SbPTe (P4/nmm)

This crystal was modelled from UPSe (P4/nmm) by replacing U by Sb, then replacing Se by Te.

How was it computed?
r2SCAN+D3(BJ): meta-GGA DFT (our DFT code), gave the structure
HSE06+D3(BJ): hybrid DFT (our DFT code), relaxed for itself
rVV10: plane-wave DFT (our DFT code), relaxed for itself
HSE12: hybrid DFT (our DFT code), at the r2SCAN+D3(BJ) geometry

Computing times, on virtual CPUs of a shared AMD EPYC server
Method | k-points | One run
r2SCAN+D3(BJ) (our DFT code) | 11×11×4 | 64 s on 1 CPU
r2SCAN+D3(BJ) (VASP) | 11×11×4 | not given
rVV10 (our DFT code) | 11×11×4 | 66 s on 1 CPU
r2SCAN (our DFT code) | 11×11×4 | 36 s on 1 CPU
SCAN+rVV10 (VASP) | 11×11×4 | not given
HSE12 (our DFT code) | 9×9×3 | 88 s on 4 CPUs
HSE06+D3(BJ) (our DFT code) | 9×9×3 | 72 s on 4 CPUs
One run is the wall time to compute the 6-atom cell from scratch, at fixed geometry with those k-points, plus any analysis of its bands, orbitals and charges, which differs between methods.

A machine-learned potential finds that this structure, once disturbed, distorts and gains at least 126 meV per atom. The formation energy's elemental references include orthorhombic P. HSE06+D3(BJ) (our DFT code): In tests on layered crystals, this functional made a layer's own lattice about 1% too small, and put the layers about 3% too close. HSE06+D3(BJ) tends to make a metal's bands too wide and its moments too large, so a GGA is often nearer to measurement. HSE12 tends to make a metal's bands too wide and its moments too large, so a GGA is often nearer to measurement. HSE12 is a refit of the screened hybrid HSE06, with more exact exchange. The density of states is a broadened average over interpolated bands, and can be 20% or more from the value at the Fermi level itself.

What does the calculation predict?
Property | Method and value
Formation energy (eV/atom) | r2SCAN+D3(BJ) gives 0.311, HSE06+D3(BJ) gives 0.271, rVV10 gives 0.303
Volume per atom (Å³) | r2SCAN+D3(BJ) gives 25.02, HSE06+D3(BJ) gives 23.01, rVV10 gives 26.85
Density of states at E_F (states/eV per atom) | r2SCAN+D3(BJ) gives 0.53, HSE06+D3(BJ) gives 0.44, rVV10 gives 0.61, HSE12 gives 0.45
Highest phonon at Γ (cm⁻¹) | rVV10 gives 119

It has no band gap in r2SCAN+D3(BJ), and the states at the Fermi level are mainly Te p and P p. It has none in HSE12 or HSE06+D3(BJ) either.

What is known of its stability?
At 0 K, rVV10 finds it unstable, with imaginary vibration at the zone centre (down to 340i cm⁻¹). In r2SCAN+D3(BJ) it is unstable against its elements.

Where are the atoms?
The crystal is tetragonal (P4/nmm). Its primitive cell in extended XYZ format, in Å:
6
Lattice="3.7589 0 0 0 3.7589 0 0 0 10.6238" pbc="T T T"
P 0 0 0
P 1.879 1.879 0
Te 1.879 0 6.81
Te 0 1.879 3.813
Sb 1.879 0 2.324
Sb 0 1.879 8.3